Relaxed structures: Ba4Mg3Zn

One point defect at a time was put into Ba4Mg3Zn: Zn-on-Mg antisite (next to 8 Ba and 6 Mg); Zn vacancy. The perfect cell has 32 atoms. Its lattice was held, and the atoms relaxed.

A neutral Zn-on-Mg antisite (next to 8 Ba and 6 Mg) in Ba4Mg3Zn (P4/mmm), 32-atom cell, relaxed in r2SCAN:
{"group": "I4/mmm", "cell": {"a": 8.499, "c": 35.164}, "sites": [["Ba", "16m", 0.2427, 0.2427, 0.4381], ["Ba", "16m", 0.2481, 0.2481, 0.1944], ["Mg", "2a", 0, 0, 0], ["Mg", "4c", 0, 0.5, 0], ["Mg", "4e", 0, 0, 0.125], ["Mg", "4e", 0, 0, 0.3697], ["Mg", "8g", 0, 0.5, 0.127], ["Zn", "2b", 0, 0, 0.5], ["Zn", "4d", 0, 0.5, 0.25], ["Zn", "4e", 0, 0, 0.2523]]}

A neutral Zn-on-Mg antisite (next to 8 Ba and 6 Mg) in Ba4Mg3Zn (P4/mmm), 32-atom cell, relaxed in PBEsol:
{"group": "I4/mmm", "cell": {"a": 8.278, "c": 34.656}, "sites": [["Ba", "16m", 0.2426, 0.2426, 0.438], ["Ba", "16m", 0.2479, 0.2479, 0.1947], ["Mg", "2a", 0, 0, 0], ["Mg", "4c", 0, 0.5, 0], ["Mg", "4e", 0, 0, 0.1252], ["Mg", "4e", 0, 0, 0.3696], ["Mg", "8g", 0, 0.5, 0.1273], ["Zn", "2b", 0, 0, 0.5], ["Zn", "4d", 0, 0.5, 0.25], ["Zn", "4e", 0, 0, 0.2522]]}

A neutral Zn vacancy in Ba4Mg3Zn (P4/mmm), 32-atom cell, relaxed in r2SCAN:
{"group": "I4/mmm", "cell": {"a": 8.499, "c": 35.164}, "sites": [["Ba", "16m", 0.2453, 0.2453, 0.056], ["Ba", "16m", 0.2492, 0.2492, 0.1858], ["Mg", "4d", 0, 0.5, 0.25], ["Mg", "4e", 0, 0, 0.1206], ["Mg", "4e", 0, 0, 0.2513], ["Mg", "4e", 0, 0, 0.3768], ["Mg", "8g", 0, 0.5, 0.1212], ["Zn", "2a", 0, 0, 0], ["Zn", "4c", 0, 0.5, 0]]}

A neutral Zn vacancy in Ba4Mg3Zn (P4/mmm), 32-atom cell, relaxed in PBEsol:
{"group": "I4/mmm", "cell": {"a": 8.278, "c": 34.656}, "sites": [["Ba", "16m", 0.2457, 0.2457, 0.0556], ["Ba", "16m", 0.2491, 0.2491, 0.1857], ["Mg", "4d", 0, 0.5, 0.25], ["Mg", "4e", 0, 0, 0.1204], ["Mg", "4e", 0, 0, 0.2511], ["Mg", "4e", 0, 0, 0.3771], ["Mg", "8g", 0, 0.5, 0.121], ["Zn", "2a", 0, 0, 0], ["Zn", "4c", 0, 0.5, 0]]}
